Relaxed structures: InGaSe2

Films of InGaSe2 with (110) faces were cut to different thicknesses. Each has the bulk's composition, and bare surfaces. Indices refer to the conventional cell of the ordered crystal (P4/mmm). On the cubic axes of the simpler crystal in which Ga and In aren't told apart, (110) is of the type {100}. The in-plane lattice was held at the bulk's, and all atoms relaxed.

InGaSe2 (P4/mmm), relaxed in PBE (Quantum ESPRESSO):
{"group": "P4/mmm", "cell": {"a": 4.07, "c": 5.725}, "sites": [["Ga", "1d", 0.5, 0.5, 0.5], ["In", "1a", 0, 0, 0], ["Se", "1b", 0, 0, 0.5], ["Se", "1c", 0.5, 0.5, 0]]}

The (110) surface of InGaSe2 (P4/mmm), 5.8 Å film, relaxed in PBE (Quantum ESPRESSO):
8
Lattice="5.7247 0 0 0 5.7554 0 0 0 15.8811" pbc="T T F"
Se 0 0 6.362
Se 2.862 2.878 6.42
Ga 2.862 0 6.748
In 0 2.878 6.705
Ga 2.862 2.878 9.133
In 0 0 9.176
Se 2.862 0 9.461
Se 0 2.878 9.519

The (110) surface of InGaSe2 (P4/mmm), 8.6 Å film, relaxed in PBE (Quantum ESPRESSO):
12
Lattice="5.7247 0 0 0 5.7554 0 0 0 18.7622" pbc="T T F"
Se 0 0 6.378
Se 2.862 2.878 6.369
In 0 2.878 6.515
Ga 2.862 0 6.632
In 0 0 9.381
Se 2.862 0 9.381
Se 0 2.878 9.381
Ga 2.862 2.878 9.381
Ga 2.862 0 12.13
In 0 2.878 12.247
Se 0 0 12.384
Se 2.862 2.878 12.394

The (110) surface of InGaSe2 (P4/mmm), 11.5 Å film, relaxed in PBE (Quantum ESPRESSO):
16
Lattice="5.7247 0 0 0 5.7554 0 0 0 21.6432" pbc="T T F"
Se 0 0 6.271
Se 2.862 2.878 6.316
In 0 2.878 6.518
Ga 2.862 0 6.627
Ga 2.862 2.878 9.146
In 0 0 9.186
Se 2.862 0 9.305
Se 0 2.878 9.356
Se 0 0 12.287
Se 2.862 2.878 12.339
Ga 2.862 0 12.497
In 0 2.878 12.457
Ga 2.862 2.878 15.016
In 0 0 15.126
Se 2.862 0 15.327
Se 0 2.878 15.372
